Crystal record: Sc4N2O3 (C2/m)

Sc4N2O3 was derived from La4N2O3 (C2/m) by replacing La by Sc.

How was it computed?
We optimised the atoms and lattice with plane-wave HSE06 in VASP, keeping the symmetry. We then ran mBEEF (VASP) on the result. For comparison we relaxed it with r2SCAN (VASP) and the machine-learned potential MACE-MPA-0+D3(BJ).

Computing times, on virtual CPUs of a shared Intel Xeon server
Method | k-points | One run
HSE06 (VASP) | 4×4×4 | 23 min on 16 CPUs
r2SCAN (VASP) | 8×8×8 | 3.1 min on 6 CPUs
mBEEF (VASP) | 8×8×8 | 3.6 min on 4 CPUs
MACE-MPA-0+D3(BJ) | n/a | under 1 s on 1 CPU
One run is the wall time to compute the 9-atom cell from scratch, at fixed geometry with those k-points, plus any analysis of its bands, orbitals and charges, which differs between methods. Semilocal runs correct the energies, forces and stresses of HSE06 (VASP) for a coarse k-mesh, and a single run's time leaves them out.

mBEEF is a meta-GGA that was fitted to molecules, solids and adsorption together. mBEEF typically makes a semiconductor's gap 0.5 eV too narrow. The HSE06 k-mesh is coarse, which can put its gap about 0.1 eV off.

What does the calculation predict?
Property | Method and value
Band gap (eV) | HSE06 gives 3.22, r2SCAN gives 2.26, mBEEF gives 2.46
Formation energy (eV/atom) | HSE06 gives −2.823, r2SCAN gives −2.934, MACE-MPA-0+D3(BJ) gives −2.837
Volume per atom (Å³) | HSE06 gives 12.44, r2SCAN gives 12.49, MACE-MPA-0+D3(BJ) gives 12.16
Bulk modulus (GPa) | MACE-MPA-0+D3(BJ) gives 158
Harmonic-mean electron mass (m_e) | r2SCAN gives 1.189

In HSE06 the gap is indirect; the conduction edge is mainly Sc d.

What is known of its stability?
At 0 K, MACE-MPA-0+D3(BJ) finds no imaginary vibration in a supercell of 72 atoms.

Where are the atoms?
Monoclinic, C2/m (No. 12), with a = 10.396 Å, b = 3.157 Å, c = 8.058 Å, β = 122.1°
N 4i (0.6232, 0, 0.366)
O 2a (0, 0, 0), 4i (0.8040, 0, 0.176)
Sc 4i (0.2362, 0, 0.331), 4i (0.4179, 0, 0.121)